Tetragonal La2Ni3MnSn4 from first principles

La2Ni3MnSn4 was modelled from La2Ni3MnGe4 (P-4m2) by replacing Ge by Sn.

r2SCAN: meta-GGA DFT (our DFT code), gave the structure
HSE06: hybrid DFT (our DFT code), relaxed for itself
PBEsol: plane-wave DFT (our DFT code), relaxed for itself

Computing times, on virtual CPUs of a shared AMD EPYC server
Method | k-points | One run
r2SCAN (our DFT code) | 7×7×3 | 2.2 min on 1 CPU
PBEsol (our DFT code) | 7×7×3 | 79 s on 1 CPU
MS-B86bl (VASP) | 7×7×3 | not given
r2SCAN (our DFT code, second run) | 7×7×3 | 1.7 min on 1 CPU
HSE06 (our DFT code) | 7×7×3 | 84 s on 12 CPUs
PBEsol+DMFT (w2dynamics) | 8×8×4 | not given
One run is the wall time to compute the 10-atom cell from scratch, at fixed geometry with those k-points, plus any analysis of its bands, orbitals and charges, which differs between methods. DMFT's k-points and times are for primitive cells, which can have fewer atoms, and one run covers its bands and all the iterations of its loop.

r2SCAN: This metal's shear constants change too much with the k-mesh or smearing to give. r2SCAN tends to overstate a metal's moments. The formation energy's elemental references include antiferromagnetic fcc Mn. HSE06 tends to make a metal's bands too wide and its moments too large, so a GGA is often nearer to measurement. The density of states is a broadened average over interpolated bands, and can be 20% or more from the value at the Fermi level itself. Bulk La2Ni3MnSn4 was computed with parallel spins. At its relaxed geometry under PBEsol, the lower of two antiparallel starts ends about 45 meV per magnetic atom lower, so the moment, gap and stability given are not the ground state's. That test may not hold for r2SCAN, which finds much larger moments.

The crystal is tetragonal (P-4m2). Its primitive cell in extended XYZ format, in Å:
10
Lattice="4.4552 0 0 0 4.4552 0 0 0 10.6266" pbc="T T T"
Mn 0 0 0
Ni 2.228 2.228 0
Ni 0 2.228 6.606
Ni 2.228 0 4.021
Sn 2.228 2.228 5.313
Sn 0 0 5.313
Sn 0 2.228 9.154
Sn 2.228 0 1.473
La 0 2.228 2.665
La 2.228 0 7.961

Formation energy (eV/atom): r2SCAN gives −0.554, HSE06 gives −0.605, PBEsol gives −0.511
Spin moment per atom (μB): r2SCAN gives 0.40, HSE06 gives 0.44, PBEsol gives 0.32
Volume per atom (Å³): r2SCAN gives 21.09, HSE06 gives 21.14, PBEsol gives 20.27
Density of states at E_F (states/eV per atom): r2SCAN gives 0.57, HSE06 gives 0.40, PBEsol gives 0.66

It has no band gap in r2SCAN. It has none in HSE06 either. Dynamical mean-field theory (PBEsol+DMFT in w2dynamics; U = 6 eV and J = 0.76 eV on Mn d; U = 8.5 eV and J = 0.93 eV on Ni d; no 4f states) describes the paramagnet at 600 K. Such results depend on U and J. The paramagnet is a bad metal, in which d electrons of Mn scatter too strongly to form quasiparticles, so it has no mass enhancement. It has unscreened d moments of up to 3.5 μB.

At 0 K, r2SCAN finds it unstable in this magnetic order.